Ba6SiGeI4 (Fdd2)

The starting structure is that of Ba3GeI2 (Fddd), with half of the Ge replaced by Si in one ordered arrangement.

The geometry is from PBE (GPAW, 350 eV cutoff) under symmetry constraints. Single-point runs followed with the hybrid HSE06@PBE (GPAW). Values from the machine-learned potential SevenNet-0 follow a separate relaxation.

Computing times, on virtual CPUs of a shared server
Method | k-points | One run
PBE (GPAW) | 3×3×3 | 5.2 min on 8 CPUs
HSE06@PBE (GPAW) | 2×2×2 | 20 min on 8 CPUs
SevenNet-0 | n/a | under 1 s on 1 CPU
One run is the wall time to compute the 24-atom cell from scratch, at fixed geometry with those k-points, plus any analysis of its bands, orbitals and charges, which differs between methods.

Spin-orbit coupling is left out of the properties listed below, though the crystal holds I. The formation energy's elemental references include the I2 molecule.

The crystal is orthorhombic, Fdd2 (No. 43), with a = 10.218 Å, b = 14.257 Å, c = 29.882 Å. Its sites are Si 8a (0, 0, 0.0841); Ge 8a (0, 0, 0.9160); I 8a (0, 0, 0.4221), 8a (0, 0, 0.5778), 8a (0, 0, 0.7463), 8a (0, 0, 0.2537); Ba 16b (0.2074, 0.0002, 0.0004), 16b (0.2331, 0.0192, 0.1584), 16b (0.0160, 0.2297, 0.0912).

Property | PBE | HSE06@PBE | SevenNet-0
Band gap (eV) | 0.24 | 0.70 | n/a
Formation energy (eV/atom) | −1.255 | n/a | −1.297
Volume per atom (Å³) | 45.35 | n/a | 45.66
Bulk modulus (GPa) | 18 | n/a | 25
Shear modulus (GPa) | 10 | n/a | 8
Highest TO phonon at Γ (cm⁻¹) | 212 | n/a | 214

The PBE gap is so narrow that the bands may be crossed or inverted.

At 0 K, PBE finds no imaginary vibration at the zone centre.